Relaxed structures: SiGeO4

Biaxial strain was applied to SiGeO4 in the (001) plane. Positive strain is tensile. Indices refer to the conventional cell of the ordered crystal (Cmmm). On the tetragonal axes of the simpler crystal in which Ge and Si aren't told apart, (001) is of the type {001}. The atoms and the rest of the lattice relaxed, so that the only stress is the imposed one.

SiGeO4 (Cmmm), -0.75% biaxial strain in the (001) plane, relaxed in PBEsol (VASP):
{"group": "Cmmm", "cell": {"a": 6.017, "b": 6.083, "c": 2.797}, "sites": [["Ge", "2c", 0, 0.5, 0.5], ["O", "4g", 0.2036, 0.5, 0], ["O", "4j", 0, 0.1866, 0.5], ["Si", "2a", 0, 0, 0]]}

SiGeO4 (Cmmm), -1.5% biaxial strain in the (001) plane, relaxed in PBEsol (VASP):
{"group": "Cmmm", "cell": {"a": 5.971, "b": 6.037, "c": 2.81}, "sites": [["Ge", "2c", 0, 0.5, 0.5], ["O", "4g", 0.204, 0.5, 0], ["O", "4j", 0, 0.1871, 0.5], ["Si", "2a", 0, 0, 0]]}

SiGeO4 (Cmmm), -2.25% biaxial strain in the (001) plane, relaxed in PBEsol (VASP):
{"group": "Cmmm", "cell": {"a": 5.926, "b": 5.991, "c": 2.824}, "sites": [["Ge", "2c", 0, 0.5, 0.5], ["O", "4g", 0.2043, 0.5, 0], ["O", "4j", 0, 0.1876, 0.5], ["Si", "2a", 0, 0, 0]]}

SiGeO4 (Cmmm), -2.25% biaxial strain in the (001) plane, other dimensions held, relaxed in PBEsol (VASP):
{"group": "Cmmm", "cell": {"a": 5.926, "b": 5.991, "c": 2.785}, "sites": [["Ge", "2c", 0, 0.5, 0.5], ["O", "4g", 0.2045, 0.5, 0], ["O", "4j", 0, 0.1877, 0.5], ["Si", "2a", 0, 0, 0]]}
